BaSrMg4Au2Ag2 (Amm2)

BaSrMg4Au2Ag2 was derived from BaMg2AuAg (I4mm) by replacing 50% of the Ba by Sr in an ordered pattern.

Method
Our DFT code relaxed the cell in r2SCAN, with our DFT code's soft PAW datasets, plane waves to 500 eV, Gaussian smearing of 0.1 eV. A copy was also relaxed with the hybrid HSE06 (our DFT code) and PBEsol (our DFT code).

Computing times, on virtual CPUs of a shared AMD EPYC server
Method | k-points | One run
r2SCAN (our DFT code) | 6×5×6 | 2.5 min on 1 CPU
PBEsol (our DFT code) | 6×5×6 | 83 s on 1 CPU
SCAN+rVV10 (VASP) | 6×5×6 | not given
r2SCAN+SOC (our DFT code) | 6×5×6 | 2.8 min on 2 CPUs
HSE06 (our DFT code) | 6×5×6 | 82 s on 8 CPUs
One run is the wall time to compute the 10-atom cell from scratch, at fixed geometry with those k-points, plus any analysis of its bands, orbitals and charges, which differs between methods.

HSE06 tends to make a metal's bands too wide and its moments too large, so a GGA is often nearer to measurement. The density of states is a broadened average over interpolated bands, and can be 20% or more from the value at the Fermi level itself.

Structure
The crystal is orthorhombic (Amm2). Its primitive cell in POSCAR format:
BaSrMg4Au2Ag2
1.0
4.482 4.482 0
4.4488 -4.4488 0
-2.241 -2.241 -6.2827
Mg Ag Sr Ba Au
4 2 1 1 2
Direct
0.0057 0.752 0.5115
0.5058 0.248 0.5115
0.5058 0.752 0.5115
0.0057 0.248 0.5115
0.1155 0.5 0.2311
0.6146 0 0.2291
0.9988 0 0.9975
0.5007 0.5 0.0014
0.3869 0 0.7738
0.8851 0.5 0.7701

Properties
Formation energy (eV/atom): r2SCAN gives −0.434, HSE06 gives −0.405, PBEsol gives −0.413
Volume per atom (Å³): r2SCAN gives 25.06, HSE06 gives 25.65, PBEsol gives 24.35
Bulk modulus (GPa): PBEsol gives 48
Density of states within 0.4 eV of E_F (states/eV per atom): r2SCAN gives 0.51, HSE06 gives 0.46, PBEsol gives 0.53
Shear modulus (GPa): PBEsol gives 17
Debye temperature from elasticity (K): PBEsol gives 186

It has no band gap in r2SCAN. It has none in HSE06 either.

Stability
At 0 K, r2SCAN finds no imaginary vibration at the zone centre. Its r2SCAN energy of mixing from BaMg2AuAg and SrMg2AuAg in the I4mm structure is +4 meV/atom.